Relaxed structures: Mo2SSe2Te

One point defect at a time was put into Mo2SSe2Te: Mo-on-Se antisite (site 2 of 2); Te-on-Se antisite (site 2 of 2); S-on-Te antisite. The perfect cell has 24 atoms. Its lattice was held, and the atoms relaxed.

Mo2SSe2Te (P3m1), relaxed in rev-vdW-DF2 (VASP):
{"group": "P3m1", "cell": {"a": 3.325, "c": 13.083}, "sites": [["Mo", "1b", "1/3", "2/3", 0.2572], ["Mo", "1c", "2/3", "1/3", 0.7315], ["S", "1b", "1/3", "2/3", 0.618], ["Se", "1c", "2/3", "1/3", 0.1298], ["Se", "1c", "2/3", "1/3", 0.385], ["Te", "1b", "1/3", "2/3", 0.8785]]}

A neutral Mo-on-Se antisite (site 2 of 2) in Mo2SSe2Te (P3m1), 24-atom cell, spin-polarized, relaxed in rev-vdW-DF2 (VASP):
{"group": "P3m1", "cell": {"a": 6.65, "c": 13.083}, "sites": [["Mo", "1a", 0, 0, 0.4066], ["Mo", "1a", 0, 0, 0.7277], ["Mo", "1b", "1/3", "2/3", 0.2606], ["Mo", "3d", 0.0006, 0.5003, 0.7256], ["Mo", "3d", 0.3235, 0.1617, 0.2612], ["S", "1b", "1/3", "2/3", 0.6127], ["S", "3d", 0.3293, 0.1646, 0.6121], ["Se", "1a", 0, 0, 0.1311], ["Se", "3d", 0.0051, 0.5025, 0.3893], ["Se", "3d", 0.5, 0, 0.1337], ["Te", "1b", "1/3", "2/3", 0.8735], ["Te", "3d", 0.3346, 0.1673, 0.8741]]}

A neutral Te-on-Se antisite (site 2 of 2) in Mo2SSe2Te (P3m1), 24-atom cell, relaxed in rev-vdW-DF2 (VASP):
{"group": "P3m1", "cell": {"a": 6.65, "c": 13.083}, "sites": [["Mo", "1a", 0, 0, 0.7331], ["Mo", "1b", "1/3", "2/3", 0.2541], ["Mo", "3d", 0.0004, 0.5002, 0.7334], ["Mo", "3d", 0.3372, 0.1686, 0.2536], ["S", "1b", "1/3", "2/3", 0.6194], ["S", "3d", 0.3343, 0.1672, 0.62], ["Se", "1a", 0, 0, 0.1289], ["Se", "3d", 0.0001, 0.5, 0.3819], ["Se", "3d", 0.0012, 0.5006, 0.126], ["Te", "1a", 0, 0, 0.3986], ["Te", "1b", "1/3", "2/3", 0.8804], ["Te", "3d", 0.3331, 0.1665, 0.8802]]}

A neutral S-on-Te antisite in Mo2SSe2Te (P3m1), 24-atom cell, relaxed in rev-vdW-DF2 (VASP):
{"group": "P3m1", "cell": {"a": 6.65, "c": 13.083}, "sites": [["Mo", "1a", 0, 0, 0.2575], ["Mo", "1c", "2/3", "1/3", 0.734], ["Mo", "3d", 0.0003, 0.5002, 0.2569], ["Mo", "3d", 0.1626, 0.3252, 0.7347], ["S", "1a", 0, 0, 0.6159], ["S", "1a", 0, 0, 0.8512], ["S", "3d", 0.0012, 0.5006, 0.6218], ["Se", "1c", "2/3", "1/3", 0.1298], ["Se", "1c", "2/3", "1/3", 0.3848], ["Se", "3d", 0.166, 0.3321, 0.1295], ["Se", "3d", 0.1669, 0.3339, 0.3849], ["Te", "3d", 0.5, 0, 0.8812]]}
